Orthorhombic ZrRu6Si5 from first principles

This crystal was derived from TiRu6Si5 (Cmmm) by replacing Ti by Zr.

r2SCAN: meta-GGA DFT (our DFT code), gave the structure
HSE06: hybrid DFT (our DFT code), relaxed for itself
PBEsol: plane-wave DFT (our DFT code), relaxed for itself
PET-OMat-S: machine-learned potential, relaxed for itself

Computing times, on virtual CPUs of a shared AMD EPYC server
Method | k-points | One run
r2SCAN (our DFT code) | 8×8×6 | 1.7 min on 1 CPU
r2SCAN (VASP) | 8×8×6 | not given
PBEsol (our DFT code) | 8×8×6 | 74 s on 1 CPU
mBEEF (VASP) | 8×8×6 | not given
r2SCAN+SOC (our DFT code) | 8×8×6 | 96 s on 4 CPUs
HSE03 (our DFT code) | 8×8×6 | 45 s on 12 CPUs
HSE06 (our DFT code) | 8×8×6 | 46 s on 12 CPUs
PET-OMat-S | n/a | under 1 s on 1 CPU
One run is the wall time to compute the 12-atom cell from scratch, at fixed geometry with those k-points, plus any analysis of its bands, orbitals and charges, which differs between methods.

HSE06 tends to make a metal's bands too wide and its moments too large, so a GGA is often nearer to measurement. The density of states is a broadened average over interpolated bands, and can be 20% or more from the value at the Fermi level itself.

The crystal is orthorhombic (Cmmm). Its primitive cell in extended XYZ format, in Å:
12
Lattice="-6.2958 2.1001 0 6.2958 2.1001 0 0 0 -5.9624" pbc="T T T"
Si 0 0 -2.981
Si -2.108 2.1 0
Si 2.108 2.1 0
Si -2.091 2.1 -2.981
Si 2.091 2.1 -2.981
Zr 0 0 0
Ru 0 2.1 -1.59
Ru 0 2.1 -4.372
Ru -4.127 2.1 -1.533
Ru 4.127 2.1 -4.429
Ru 4.127 2.1 -1.533
Ru -4.127 2.1 -4.429

Property | r2SCAN | HSE06 | PBEsol | PET-OMat-S
Formation energy (eV/atom) | −0.674 | −0.859 | −0.710 | −0.634
Volume per atom (Å³) | 13.14 | 12.96 | 13.05 | 13.43
Bulk modulus (GPa) | n/a | n/a | 260 | 232
Density of states within 0.4 eV of E_F (states/eV per atom) | 0.27 | 0.12 | 0.29 | n/a
Shear modulus (GPa) | n/a | n/a | 105 | 97
Debye temperature from elasticity (K) | n/a | n/a | 486 | 469
Highest phonon at Γ (cm⁻¹) | n/a | n/a | 439 | 434

It has no band gap in r2SCAN. It has none in HSE03 or HSE06 either.

At 0 K, PBEsol finds no imaginary vibration at the zone centre.